As5AlN3P3 (P3m1)

As5AlN3P3 was modelled from In5AlN3P3 (P3m1; itself made from InN by substitution) by replacing In by As.

Method
r2SCAN: meta-GGA DFT (our DFT code), gave the structure
HSE06: hybrid DFT (our DFT code), relaxed for itself
PBEsol: plane-wave DFT (our DFT code), relaxed for itself

Computing times, on virtual CPUs of a shared AMD EPYC server
Method | k-points | One run
r2SCAN (our DFT code) | 8×8×2 | 87 s on 1 CPU
PBEsol (our DFT code) | 8×8×2 | 40 s on 1 CPU
TM (VASP) | 8×8×2 | not given
LAK (VASP) | 8×8×2 | not given
sX-LDA (VASP) | 4×4×1 | not given
HSE06 (our DFT code) | 8×8×2 | 3 min on 6 CPUs
One run is the wall time to compute the 12-atom cell from scratch, at fixed geometry with those k-points, plus any analysis of its bands, orbitals and charges, which differs between methods.

An atom moved by 1.4 Å as the cell relaxed, so its bonds may not be those that it was built with. A machine-learned potential finds that this structure, once disturbed, distorts and gains at least 179 meV per atom. The formation energy's elemental references include orthorhombic P.

Structure
The crystal is trigonal, P3m1 (No. 156), with a = 3.627 Å, c = 21.581 Å. Its sites are N 1b (1/3, 2/3, 0.0953), 1c (2/3, 1/3, 0.7207), 1b (1/3, 2/3, 0.7895); Al 1b (1/3, 2/3, 0.0066); P 1c (2/3, 1/3, 0.2387), 1b (1/3, 2/3, 0.4869), 1c (2/3, 1/3, 0.9691); As 1c (2/3, 1/3, 0.1017), 1c (2/3, 1/3, 0.5451), 1b (1/3, 2/3, 0.2962), 1c (2/3, 1/3, 0.8093), 1b (1/3, 2/3, 0.7009). Al has 1 N at 1.91 and 3 P at 2.25 Å.

Stability
At 0 K, r2SCAN finds a vibration that is very soft or unstable. In r2SCAN it is unstable against its elements.

Properties
Method | Formation energy (eV/atom) | Volume per atom (Å³) | Highest TO phonon at Γ (cm⁻¹)
r2SCAN | 0.401 | 20.49 | 660
HSE06 | 0.446 | 21.39 | 716
PBEsol | 0.368 | 19.06 | 595

It has no band gap in r2SCAN. It has none in HSE06 either.